Relaxed structures: NiGa2Se4

Films of NiGa2Se4 with (101) faces were cut to different thicknesses. Each has the bulk's composition, and bare surfaces. Indices refer to the conventional cell of the ordered crystal (I-42m). The in-plane lattice was held at the bulk's, and all atoms relaxed.

The (101) surface of NiGa2Se4 (I-42m), 4.9 Å film, spin-polarized, relaxed in PBE (GPAW):
7
Lattice="5.4541 0 0 -2.7271 6.3486 0 0 0 16.655" pbc="T T F"
Se 1.246 1.554 6.41
Se 1.168 5.603 7.488
Ga 0.429 3.269 7.793
Ni 2.495 1.165 8.328
Ga -2.298 5.409 8.862
Se 3.895 3.075 9.167
Se 1.246 0.776 10.245

The (101) surface of NiGa2Se4 (I-42m), 9.8 Å film, spin-polarized, relaxed in PBE (GPAW):
14
Lattice="5.4541 0 0 -2.7271 6.3486 0 0 0 21.5731" pbc="T T F"
Se 1.319 1.808 6.283
Ga 0.321 3.469 7.576
Se 1.35 5.665 7.647
Ni 2.547 1.142 8.121
Se 3.99 2.848 9.059
Ga 2.744 4.935 9.564
Se 1.364 0.535 10.126
Se 1.364 4.124 11.447
Ga 0.017 6.073 12.009
Se 3.99 1.811 12.514
Ni 2.547 3.517 13.452
Se -1.377 5.342 13.926
Ga 0.321 1.19 13.997
Se 1.319 2.852 15.29

The (101) surface of NiGa2Se4 (I-42m), 14.8 Å film, spin-polarized, relaxed in PBE (GPAW):
21
Lattice="5.4541 0 0 -2.7271 6.3486 0 0 0 26.4912" pbc="T T F"
Se 1.319 1.799 6.289
Ga 0.325 3.459 7.587
Se 1.344 5.66 7.633
Ni 2.551 1.14 8.124
Se 3.988 2.845 9.07
Ga 2.744 4.938 9.547
Se 1.351 0.549 10.116
Se 1.348 4.115 11.411
Ga -0.002 6.088 11.998
Se 4.117 1.688 12.577
Ni 2.736 3.494 13.246
Se -1.337 5.3 13.914
Ga -0.002 0.9 14.493
Se 1.348 2.874 15.08
Se 4.078 0.091 16.375
Ga 2.744 2.05 16.944
Se -1.466 4.144 17.422
Ni 2.551 5.849 18.367
Se 1.344 1.328 18.859
Ga 0.325 3.529 18.904
Se 1.319 5.19 20.203
